Relaxed structures: Cs5CuO2Te

In Cs5CuO2Te, every Cu atom was replaced by Ag or Au. Each began in the structure of Cs5CuO2Te, and the atoms and the lattice relaxed within its symmetry.

Cs5CuO2Te (P4/mmm), relaxed in PBEsol+U (VASP):
{"group": "P4/mmm", "cell": {"a": 5.889, "c": 9.433}, "sites": [["Cs", "1a", 0, 0, 0], ["Cs", "4i", 0, 0.5, 0.2718], ["Cu", "1b", 0, 0, 0.5], ["O", "2g", 0, 0, 0.3111], ["Te", "1c", 0.5, 0.5, 0]]}

Cs5CuO2Te (P4/mmm), relaxed in GAM (VASP):
{"group": "P4/mmm", "cell": {"a": 6.149, "c": 9.804}, "sites": [["Cs", "1a", 0, 0, 0], ["Cs", "4i", 0, 0.5, 0.2725], ["Cu", "1b", 0, 0, 0.5], ["O", "2g", 0, 0, 0.3114], ["Te", "1c", 0.5, 0.5, 0]]}

Cs5AgO2Te (P4/mmm), relaxed in PBEsol+U (VASP):
{"group": "P4/mmm", "cell": {"a": 5.902, "c": 9.767}, "sites": [["Ag", "1b", 0, 0, 0.5], ["Cs", "1a", 0, 0, 0], ["Cs", "4i", 0, 0.5, 0.2634], ["O", "2g", 0, 0, 0.2955], ["Te", "1c", 0.5, 0.5, 0]]}

Cs5AuO2Te (P4/mmm), relaxed in PBEsol+U (VASP):
{"group": "P4/mmm", "cell": {"a": 5.92, "c": 9.671}, "sites": [["Au", "1b", 0, 0, 0.5], ["Cs", "1a", 0, 0, 0], ["Cs", "4i", 0, 0.5, 0.267], ["O", "2g", 0, 0, 0.2935], ["Te", "1c", 0.5, 0.5, 0]]}

Cs5AuO2Te (P4/mmm), relaxed in GAM (VASP):
{"group": "P4/mmm", "cell": {"a": 6.179, "c": 9.995}, "sites": [["Au", "1b", 0, 0, 0.5], ["Cs", "1a", 0, 0, 0], ["Cs", "4i", 0, 0.5, 0.2684], ["O", "2g", 0, 0, 0.2954], ["Te", "1c", 0.5, 0.5, 0]]}
